Relaxed structures: W2MoSi6

Films of W2MoSi6 with (100) faces were cut to different thicknesses. Each has the bulk's composition, and bare surfaces. Indices refer to the conventional cell of the ordered crystal (C2/m). On the tetragonal axes of the simpler crystal in which Mo and W aren't told apart, (100) is of the type {001}. The in-plane lattice was held at the bulk's, and all atoms relaxed.

The (100) surface of W2MoSi6 (C2/m), 3.9 Å film, relaxed in PBEsol (VASP):
9
Lattice="3.1984 0 0 0 9.6063 0 0 0 15.5888" pbc="T T F"
Si 0 6.498 6.407
Si 0 2.653 6.562
Si 0 0.342 6.751
W 1.599 4.611 7.099
Mo 1.599 8.005 7.794
W 1.599 1.794 8.489
Si 0 6.063 8.838
Si 0 3.751 9.027
Si 0 9.513 9.182

The (100) surface of W2MoSi6 (C2/m), 15.6 Å film, relaxed in PBEsol (VASP):
36
Lattice="3.1984 0 0 0 9.6063 0 0 0 27.3196" pbc="T T F"
Si 0 0 6.578
Si 0 3.2 6.565
Si 0 6.407 6.578
W 1.599 1.604 7.824
W 1.599 4.802 7.823
Mo 1.599 8.005 7.818
Si 0 3.205 9.093
Si 0 6.408 9.091
Si 0 9.601 9.091
Si 1.599 1.597 10.386
Si 1.599 4.811 10.387
Si 1.599 8.002 10.387
W 0 3.204 11.703
Mo 0 6.405 11.7
W 0 9.605 11.701
Si 1.599 1.606 12.995
Si 1.599 4.807 12.991
Si 1.599 7.997 12.991
Si 0 3.211 14.329
Si 0 6.401 14.329
Si 0 9.602 14.325
W 1.599 1.603 15.619
Mo 1.599 4.803 15.619
W 1.599 8.005 15.616
Si 0 0.005 16.934
Si 0 3.206 16.933
Si 0 6.397 16.933
Si 1.599 1.608 18.229
Si 1.599 4.8 18.229
Si 1.599 8.003 18.227
Mo 0 3.203 19.502
W 0 6.406 19.496
W 0 9.605 19.496
Si 1.599 1.602 20.742
Si 1.599 4.801 20.741
Si 1.599 8.008 20.754
